Relaxed structures: YAuSn

Films of YAuSn with (10-10) faces were cut to different thicknesses. Each has the bulk's composition, and bare surfaces. The in-plane lattice was held at the bulk's, and all atoms relaxed.

YAuSn (P63mc), relaxed in PBE (Quantum ESPRESSO):
{"group": "P6_3mc", "cell": {"a": 4.705, "c": 7.465}, "sites": [["Au", "2b", "1/3", "2/3", 0.574], ["Sn", "2b", "1/3", "2/3", 0.9721], ["Y", "2a", 0, 0, 0.2463]]}

The (10-10) surface of YAuSn (P63mc), 4.1 Å film, relaxed in PBE (Quantum ESPRESSO):
6
Lattice="4.7051 0 0 0 7.4649 0 0 0 15.7178" pbc="T T F"
Sn 0 4.051 6.361
Au 0 6.863 6.775
Y 2.353 1.834 7.552
Y 2.353 5.567 8.166
Au 0 3.13 8.942
Sn 0 0.319 9.356

The (10-10) surface of YAuSn (P63mc), 8.2 Å film, relaxed in PBE (Quantum ESPRESSO):
12
Lattice="4.7051 0 0 0 7.4649 0 0 0 19.7946" pbc="T T F"
Sn 0 3.802 6.378
Au 0 6.605 6.569
Y 2.353 2.051 7.783
Y 2.353 5.545 7.919
Sn 0 0.361 9.102
Au 0 3.401 9.231
Au 2.353 7.133 10.563
Sn 2.353 4.093 10.692
Y 0 1.812 11.876
Y 0 5.783 12.011
Au 2.353 2.873 13.225
Sn 2.353 0.069 13.417

The (10-10) surface of YAuSn (P63mc), 12.2 Å film, relaxed in PBE (Quantum ESPRESSO):
18
Lattice="4.7051 0 0 0 7.4649 0 0 0 23.8713" pbc="T T F"
Sn 0 3.787 6.341
Au 0 6.618 6.653
Y 2.353 1.986 7.74
Y 2.353 5.476 7.911
Sn 0 0.386 9.18
Au 0 3.345 9.198
Au 2.353 6.986 10.515
Sn 2.353 3.952 10.635
Y 0 5.708 11.883
Y 0 1.975 11.989
Sn 2.353 0.219 13.237
Au 2.353 3.254 13.356
Sn 0 4.119 14.691
Au 0 7.077 14.674
Y 2.353 1.744 15.96
Y 2.353 5.718 16.131
Au 0 2.885 17.218
Sn 0 0.054 17.531

The (10-10) surface of YAuSn (P63mc), 16.3 Å film, relaxed in PBE (Quantum ESPRESSO):
24
Lattice="4.7051 0 0 0 7.4649 0 0 0 27.9481" pbc="T T F"
Sn 0 3.781 6.341
Au 0 6.605 6.649
Y 2.353 1.979 7.725
Y 2.353 5.473 7.922
Sn 0 0.364 9.176
Au 0 3.327 9.194
Sn 2.353 3.937 10.631
Au 2.353 6.98 10.551
Y 0 5.679 11.883
Y 0 1.941 11.951
Sn 2.353 0.254 13.289
Au 2.353 3.207 13.338
Au 0 6.939 14.61
Sn 0 3.987 14.659
Y 2.353 5.673 15.997
Y 2.353 1.947 16.065
Sn 0 0.204 17.317
Au 0 3.248 17.397
Sn 2.353 4.097 18.773
Au 2.353 7.059 18.754
Y 0 1.74 20.026
Y 0 5.711 20.223
Au 2.353 2.872 21.299
Sn 2.353 0.049 21.607
